Relaxed structures: TaS2

In a sheet of strained TaS2, one S atom in 24 was replaced by As or Br. All runs used one cell of 36 atoms, in which the atoms relaxed at a fixed lattice.

A sheet of TaS2, under +1% of biaxial strain in its plane, relaxed in PBE (GPAW):
36
Lattice="0 11.6827 0 -10.1175 -5.8414 0 0 0 16.135" pbc="T T F"
S -8.431 -4.868 6.511
S -6.745 -1.947 6.511
S -3.373 -1.947 6.511
S -8.431 0.974 6.511
S -5.059 0.974 6.511
S -1.686 0.974 6.511
S -6.745 3.894 6.511
S -3.373 3.894 6.511
S 0 3.894 6.511
S -5.059 6.815 6.511
S -1.686 6.815 6.511
S 0 9.736 6.511
Ta -8.431 -2.921 8.067
Ta -5.059 -2.921 8.067
Ta -6.745 0 8.067
Ta -3.373 0 8.067
Ta 0 0 8.067
Ta -8.431 2.921 8.067
Ta -5.059 2.921 8.067
Ta -1.686 2.921 8.067
Ta -6.745 5.841 8.067
Ta -3.373 5.841 8.067
Ta 0 5.841 8.067
Ta -1.686 8.762 8.067
S -8.431 -4.868 9.622
S -6.745 -1.947 9.622
S -3.373 -1.947 9.622
S -8.431 0.974 9.622
S -5.059 0.974 9.622
S -1.686 0.974 9.622
S -6.745 3.894 9.622
S -3.373 3.894 9.622
S 0 3.894 9.622
S -5.059 6.815 9.622
S -1.686 6.815 9.622
S 0 9.736 9.622

As substituting for S in a sheet of TaS2, under +1% of biaxial strain in its plane, 1 in 24, relaxed in PBE (GPAW):
36
Lattice="0 11.6827 0 -10.1175 -5.8414 0 0 0 16.135" pbc="T T F"
S -8.431 -4.868 6.473
S -10.107 -1.933 6.509
S -6.755 -1.933 6.509
S -3.371 -1.946 6.524
S -8.431 0.972 6.524
S -5.059 0.974 6.482
S -1.693 0.958 6.509
S -6.728 3.896 6.509
S -3.374 3.895 6.524
S -5.052 6.799 6.509
S -1.686 6.815 6.482
S -0.017 9.738 6.509
Ta -10.075 -5.817 8.057
Ta -8.431 -2.97 8.057
Ta -5.089 -2.938 8.059
Ta -6.716 0.024 8.063
Ta -3.408 0.013 8.063
Ta -5.053 2.884 8.063
Ta -1.656 2.903 8.059
Ta -8.431 2.955 8.059
Ta -6.788 5.866 8.057
Ta -3.337 5.855 8.063
Ta -0.029 5.865 8.063
Ta -1.692 8.725 8.063
S -10.113 -1.935 9.604
S -6.75 -1.935 9.604
S -3.374 -1.948 9.604
S -8.431 0.975 9.604
S -5.059 0.974 9.643
S -1.695 0.963 9.604
S -6.732 3.892 9.604
S -3.371 3.893 9.604
S -5.05 6.805 9.604
S -1.686 6.815 9.643
S -0.013 9.733 9.604
As -8.431 -4.868 9.885

Br substituting for S in a sheet of TaS2, under +1% of biaxial strain in its plane, 1 in 24, relaxed in PBE (GPAW):
36
Lattice="0 11.6827 0 -10.1175 -5.8414 0 0 0 16.135" pbc="T T F"
S -6.743 -1.951 6.486
S -3.403 -1.965 6.476
S -8.431 1.009 6.476
S -5.059 0.974 6.528
S -1.684 0.978 6.486
S -10.113 3.894 6.486
S -6.75 3.894 6.486
S -3.342 3.876 6.476
S -0.002 3.89 6.486
S -5.061 6.819 6.486
S -1.686 6.815 6.528
S -8.431 -4.868 6.717
Ta -5.07 -2.927 8.049
Ta -10.061 -0.016 8.045
Ta -6.801 -0.016 8.045
Ta -3.331 -0.041 8.045
Ta -8.431 2.933 8.049
Ta -1.675 2.914 8.049
Ta -5.044 2.977 8.045
Ta -3.414 5.801 8.045
Ta -1.701 8.818 8.045
Ta -8.431 -2.785 8.077
Ta -0.117 -0.068 8.077
Ta -6.628 5.774 8.077
S -3.398 -1.962 9.616
S -6.719 -1.927 9.631
S -8.431 1.003 9.616
S -5.059 0.974 9.558
S -1.717 0.986 9.631
S -6.74 3.861 9.631
S -3.347 3.879 9.616
S -0.026 3.915 9.631
S -5.028 6.828 9.631
S -1.686 6.815 9.558
S -0.005 9.702 9.631
Br -8.431 -4.868 9.883
